Relaxed structures: Ba2CrSbO6

Biaxial strain was applied to Ba2CrSbO6 in the (111) plane. Positive strain is tensile. The atoms and the rest of the lattice relaxed, so that the only stress is the imposed one.

Ba2CrSbO6 (Fm-3m), spin-polarized, relaxed in HSE06 (our DFT code):
{"group": "Fm-3m", "cell": {"a": 8.038}, "sites": [["Ba", "8c", 0.25, 0.25, 0.25], ["Cr", "4a", 0, 0, 0], ["O", "24e", 0, 0, 0.2523], ["Sb", "4b", 0, 0, 0.5]]}

Ba2CrSbO6 (Fm-3m), spin-polarized, relaxed in PBEsol+U (VASP):
{"group": "Fm-3m", "cell": {"a": 8.049}, "sites": [["Ba", "8c", 0.25, 0.25, 0.25], ["Cr", "4a", 0, 0, 0], ["O", "24e", 0, 0, 0.2516], ["Sb", "4b", 0, 0, 0.5]]}

Ba2CrSbO6 (Fm-3m), spin-polarized, relaxed in N12 (VASP):
{"group": "Fm-3m", "cell": {"a": 7.994}, "sites": [["Ba", "8c", 0.25, 0.25, 0.25], ["Cr", "4a", 0, 0, 0], ["O", "24e", 0, 0, 0.2517], ["Sb", "4b", 0, 0, 0.5]]}

Ba2CrSbO6 (Fm-3m), spin-polarized, relaxed in PBE0 (our DFT code):
{"group": "Fm-3m", "cell": {"a": 8.037}, "sites": [["Ba", "8c", 0.25, 0.25, 0.25], ["Cr", "4a", 0, 0, 0], ["O", "24e", 0, 0, 0.2523], ["Sb", "4b", 0, 0, 0.5]]}

Ba2CrSbO6 (Fm-3m), -0.75% biaxial strain in the (111) plane, spin-polarized, relaxed in HSE06 (our DFT code):
{"group": "R-3m", "cell": {"a": 5.641, "c": 13.978}, "sites": [["Ba", "6c", 0, 0, 0.2502], ["Cr", "3a", 0, 0, 0], ["O", "18h", 0.0025, 0.5013, 0.2492], ["Sb", "3b", 0, 0, 0.5]]}

Ba2CrSbO6 (Fm-3m), -0.75% biaxial strain in the (111) plane, spin-polarized, relaxed in PBEsol (our DFT code):
{"group": "R-3m", "cell": {"a": 5.629, "c": 13.954}, "sites": [["Ba", "6c", 0, 0, 0.2503], ["Cr", "3a", 0, 0, 0], ["O", "18h", 0.0001, 0.5, 0.7502], ["Sb", "3b", 0, 0, 0.5]]}

Ba2CrSbO6 (Fm-3m), -0.75% biaxial strain in the (111) plane, spin-polarized, relaxed in r2SCAN (our DFT code):
{"group": "R-3m", "cell": {"a": 5.659, "c": 14.021}, "sites": [["Ba", "6c", 0, 0, 0.2503], ["Cr", "3a", 0, 0, 0], ["O", "18h", 0.0023, 0.5011, 0.2492], ["Sb", "3b", 0, 0, 0.5]]}

Ba2CrSbO6 (Fm-3m), -0.75% biaxial strain in the (111) plane, spin-polarized, relaxed in PBE0 (our DFT code):
{"group": "R-3m", "cell": {"a": 5.641, "c": 13.977}, "sites": [["Ba", "6c", 0, 0, 0.2502], ["Cr", "3a", 0, 0, 0], ["O", "18h", 0.0025, 0.5012, 0.2492], ["Sb", "3b", 0, 0, 0.5]]}

Ba2CrSbO6 (Fm-3m), +0.75% biaxial strain in the (111) plane, spin-polarized, relaxed in HSE06 (our DFT code):
{"group": "R-3m", "cell": {"a": 5.726, "c": 13.869}, "sites": [["Ba", "6c", 0, 0, 0.2498], ["Cr", "3a", 0, 0, 0], ["O", "18h", 0.0037, 0.5018, 0.2493], ["Sb", "3b", 0, 0, 0.5]]}

Ba2CrSbO6 (Fm-3m), +0.75% biaxial strain in the (111) plane, spin-polarized, relaxed in PBEsol (our DFT code):
{"group": "R-3m", "cell": {"a": 5.714, "c": 13.833}, "sites": [["Ba", "6c", 0, 0, 0.2497], ["Cr", "3a", 0, 0, 0], ["O", "18h", 0.001, 0.5005, 0.25], ["Sb", "3b", 0, 0, 0.5]]}

Ba2CrSbO6 (Fm-3m), +0.75% biaxial strain in the (111) plane, spin-polarized, relaxed in r2SCAN (our DFT code):
{"group": "R-3m", "cell": {"a": 5.744, "c": 13.911}, "sites": [["Ba", "6c", 0, 0, 0.2498], ["Cr", "3a", 0, 0, 0], ["O", "18h", 0.0034, 0.5017, 0.2494], ["Sb", "3b", 0, 0, 0.5]]}

Ba2CrSbO6 (Fm-3m), +0.75% biaxial strain in the (111) plane, spin-polarized, relaxed in PBE0 (our DFT code):
{"group": "R-3m", "cell": {"a": 5.726, "c": 13.867}, "sites": [["Ba", "6c", 0, 0, 0.2498], ["Cr", "3a", 0, 0, 0], ["O", "18h", 0.0037, 0.5018, 0.2493], ["Sb", "3b", 0, 0, 0.5]]}

Ba2CrSbO6 (Fm-3m), +1.5% biaxial strain in the (111) plane, spin-polarized, relaxed in HSE06 (our DFT code):
{"group": "R-3m", "cell": {"a": 5.769, "c": 13.818}, "sites": [["Ba", "6c", 0, 0, 0.2496], ["Cr", "3a", 0, 0, 0], ["O", "18h", 0.0043, 0.5021, 0.2494], ["Sb", "3b", 0, 0, 0.5]]}

Ba2CrSbO6 (Fm-3m), +1.5% biaxial strain in the (111) plane, spin-polarized, relaxed in PBEsol (our DFT code):
{"group": "R-3m", "cell": {"a": 5.757, "c": 13.775}, "sites": [["Ba", "6c", 0, 0, 0.2494], ["Cr", "3a", 0, 0, 0], ["O", "18h", 0.0015, 0.5008, 0.25], ["Sb", "3b", 0, 0, 0.5]]}

Ba2CrSbO6 (Fm-3m), +1.5% biaxial strain in the (111) plane, spin-polarized, relaxed in r2SCAN (our DFT code):
{"group": "R-3m", "cell": {"a": 5.787, "c": 13.858}, "sites": [["Ba", "6c", 0, 0, 0.2495], ["Cr", "3a", 0, 0, 0], ["O", "18h", 0.004, 0.502, 0.2495], ["Sb", "3b", 0, 0, 0.5]]}

Ba2CrSbO6 (Fm-3m), +1.5% biaxial strain in the (111) plane, spin-polarized, relaxed in PBEsol+U (VASP):
{"group": "R-3m", "cell": {"a": 5.777, "c": 13.826}, "sites": [["Ba", "6c", 0, 0, 0.2496], ["Cr", "3a", 0, 0, 0], ["O", "18h", 0.0033, 0.5017, 0.2496], ["Sb", "3b", 0, 0, 0.5]]}

Ba2CrSbO6 (Fm-3m), +1.5% biaxial strain in the (111) plane, spin-polarized, relaxed in N12 (VASP):
{"group": "R-3m", "cell": {"a": 5.738, "c": 13.737}, "sites": [["Ba", "6c", 0, 0, 0.2495], ["Cr", "3a", 0, 0, 0], ["O", "18h", 0.0034, 0.5017, 0.2496], ["Sb", "3b", 0, 0, 0.5]]}

Ba2CrSbO6 (Fm-3m), +1.5% biaxial strain in the (111) plane, spin-polarized, relaxed in PBE0 (our DFT code):
{"group": "R-3m", "cell": {"a": 5.768, "c": 13.816}, "sites": [["Ba", "6c", 0, 0, 0.2496], ["Cr", "3a", 0, 0, 0], ["O", "18h", 0.0043, 0.5021, 0.2494], ["Sb", "3b", 0, 0, 0.5]]}

Ba2CrSbO6 (Fm-3m), +1.5% biaxial strain in the (111) plane, other dimensions held, spin-polarized, relaxed in HSE06 (our DFT code):
{"group": "R-3m", "cell": {"a": 5.769, "c": 13.922}, "sites": [["Ba", "6c", 0, 0, 0.2497], ["Cr", "3a", 0, 0, 0], ["O", "18h", 0.0043, 0.5021, 0.2492], ["Sb", "3b", 0, 0, 0.5]]}

Ba2CrSbO6 (Fm-3m), +1.5% biaxial strain in the (111) plane, other dimensions held, spin-polarized, relaxed in PBEsol (our DFT code):
{"group": "R-3m", "cell": {"a": 5.757, "c": 13.893}, "sites": [["Ba", "6c", 0, 0, 0.2496], ["Cr", "3a", 0, 0, 0], ["O", "18h", 0.0015, 0.5007, 0.2499], ["Sb", "3b", 0, 0, 0.5]]}

Ba2CrSbO6 (Fm-3m), +1.5% biaxial strain in the (111) plane, other dimensions held, spin-polarized, relaxed in r2SCAN (our DFT code):
{"group": "R-3m", "cell": {"a": 5.787, "c": 13.965}, "sites": [["Ba", "6c", 0, 0, 0.2497], ["Cr", "3a", 0, 0, 0], ["O", "18h", 0.004, 0.502, 0.2493], ["Sb", "3b", 0, 0, 0.5]]}

Ba2CrSbO6 (Fm-3m), +1.5% biaxial strain in the (111) plane, other dimensions held, spin-polarized, relaxed in PBE0 (our DFT code):
{"group": "R-3m", "cell": {"a": 5.768, "c": 13.921}, "sites": [["Ba", "6c", 0, 0, 0.2497], ["Cr", "3a", 0, 0, 0], ["O", "18h", 0.0043, 0.5021, 0.2492], ["Sb", "3b", 0, 0, 0.5]]}
